Relaxed structures: W3MoO12

One point defect at a time was put into W3MoO12: W vacancy (site 3 of 3); H interstitial. The perfect cell has 32 atoms. Its lattice was held, and the atoms relaxed.

A neutral W vacancy (site 3 of 3) in W3MoO12 (P4), 32-atom cell, spin-polarized, relaxed in PBEsol (VASP):
{"group": "I4", "cell": {"a": 7.41, "c": 15.763}, "sites": [["Mo", "2a", 0, 0, 0.3991], ["Mo", "2a", 0, 0, 0.8944], ["O", "2a", 0, 0, 0.1417], ["O", "2a", 0, 0, 0.5074], ["O", "2a", 0, 0, 0.7571], ["O", "2a", 0, 0, 0.9997], ["O", "4b", 0, 0.5, 0.001], ["O", "4b", 0, 0.5, 0.2499], ["O", "8c", 0.0245, 0.751, 0.6284], ["O", "8c", 0.0268, 0.7549, 0.134], ["O", "8c", 0.0416, 0.2445, 0.3739], ["O", "8c", 0.0418, 0.2522, 0.8777], ["W", "2a", 0, 0, 0.6471], ["W", "4b", 0, 0.5, 0.1145], ["W", "4b", 0, 0.5, 0.3622]]}

A neutral H interstitial in W3MoO12 (P4), 32-atom cell, spin-polarized, relaxed in PBEsol (VASP):
{"group": "C2", "cell": {"a": 10.479, "b": 15.763, "c": 7.41, "beta": 135.0}, "sites": [["H", "2a", 0, 0.0039, 0], ["Mo", "4c", 0.2319, 0.3574, 0.4691], ["O", "4c", 0.0019, 0.126, 0.2073], ["O", "4c", 0.002, 0.6252, 0.7983], ["O", "4c", 0.003, 0.3729, 0.7083], ["O", "4c", 0.0049, 0.8762, 0.3018], ["O", "4c", 0.2029, 0.3733, 0.1992], ["O", "4c", 0.2046, 0.6252, 0.7036], ["O", "4c", 0.2047, 0.1256, 0.7052], ["O", "4c", 0.2052, 0.8752, 0.2102], ["O", "4c", 0.2453, 0.4966, 0.492], ["O", "4c", 0.2479, 0.0031, 0.9996], ["O", "4c", 0.2481, 0.2475, 0.4954], ["O", "4c", 0.2486, 0.7537, 0.9981], ["W", "4c", 0.2324, 0.8908, 0.994], ["W", "4c", 0.2436, 0.608, 0.4894], ["W", "4c", 0.2447, 0.1413, 0.9985]]}
